NaLiSnF6 (P312)

NaLiSnF6 was derived from Li2TiF6 (P-31m) by replacing 50% of the Li by Na in an ordered pattern, then replacing Ti by Sn.

How was it computed?
Structure relaxed by r2SCAN in our DFT code. Also run on that structure: G0W0@r2SCAN (VASP). Relaxed separately: PBEsol (our DFT code).

Computing times, on virtual CPUs of a shared Intel Xeon server
Method | k-points | One run
r2SCAN (our DFT code) | 6×6×6 | 63 s on 1 CPU
PBEsol (our DFT code) | 6×6×6 | 70 s on 1 CPU
rSCAN (GPAW) | 6×6×6 | not given
HSE06 (our DFT code) | 3×3×3 | 37 s on 1 CPU
DD-r2SCANH (our DFT code) | 3×3×3 | 77 s on 1 CPU
G0W0@r2SCAN (VASP) | 4×4×4 | not given
QSGW (VASP) | 2×2×2 | not given
RPA@r2SCAN (VASP) | n/a | not given
G0W0+BSE (VASP) | 4×4×4 | not given
One run is the wall time to compute the 9-atom cell from scratch, at fixed geometry with those k-points, plus any analysis of its bands, orbitals and charges, which differs between methods. One run of DD-r2SCANH (our DFT code) leaves out the run for its permittivity. The time of a method with +BSE in its name includes its semilocal bands and screening, but not the run whose gap it borrows. The RPA's time for a cell covers about twenty starts of its program, on the primitive cell and several k-meshes, which count as one run.

The G0W0@r2SCAN gap is rough, as its basis and k-mesh aren't fully converged.

What does the calculation predict?
Property | r2SCAN | G0W0@r2SCAN | PBEsol
Band gap (eV) | 6.25 | 9.97 | 5.18
Formation energy (eV/atom) | −2.945 | n/a | −2.708
Volume per atom (Å³) | 12.04 | n/a | 12.30
Mean static permittivity | 6.6 | n/a | 7.6
Bulk modulus (GPa) | n/a | n/a | 49
Harmonic-mean electron mass (m_e) | 0.727 | n/a | 0.722

In r2SCAN the gap is indirect; the valence edge is mainly F p. QSGW tends to overestimate gaps. The self-consistent QSGW in the program VASP gives a band gap of 11.88 eV. Excitons were added by the Bethe-Salpeter equation (G0W0+BSE, in VASP), on PBEsol bands moved rigidly to the gap of G0W0@r2SCAN. In tests, such excitons' binding energies lay up to 35% above those of published calculations. The ions are held still. In a polar crystal their screening weakens the real binding, at times severalfold if it is well under 1 eV. The equation's k-mesh and limited bands can put its refractive index 5% off, or 10% near the absorption edge. Too narrow a borrowed gap puts the excitons too low by as much, and an index too high. In G0W0+BSE, the lowest direct exciton's binding energy is 2.68 eV, the lowest bright exciton's energy is 7.57 eV and the mean refractive index at 589 nm is 1.43. The binding energy counts from the smallest direct gap, and that exciton is dark or weak.

What is known of its stability?
At 0 K, r2SCAN finds no imaginary vibration at the zone centre. The RPA's numerical error is about 5 meV per atom in a crystal with a clear gap and 15 in one without, or at times three times that, so it doesn't resolve smaller differences. In RPA@r2SCAN (VASP), at the r2SCAN geometry, this crystal's formation energy from the elements is −2.887 eV/atom.

Where are the atoms?
The crystal is trigonal (P312). Its primitive cell in fractional coordinates:
a, b, c = 5.176, 5.176, 4.67 Å; α, β, γ = 90°, 90°, 120°
Na 0.3333 0.6667 0
Li 0.6667 0.3333 0
F 0.3225 0.0224 0.2544
F 0.6999 0.0224 0.7456
F 0.9776 0.3001 0.2544
F 0.9776 0.6775 0.7456
F 0.6999 0.6775 0.2544
F 0.3225 0.3001 0.7456
Sn 0 0 0.5

Na has 6 F at 2.22 Å; Li has 6 F at 2.08 Å; Sn has 6 F at 1.98 Å.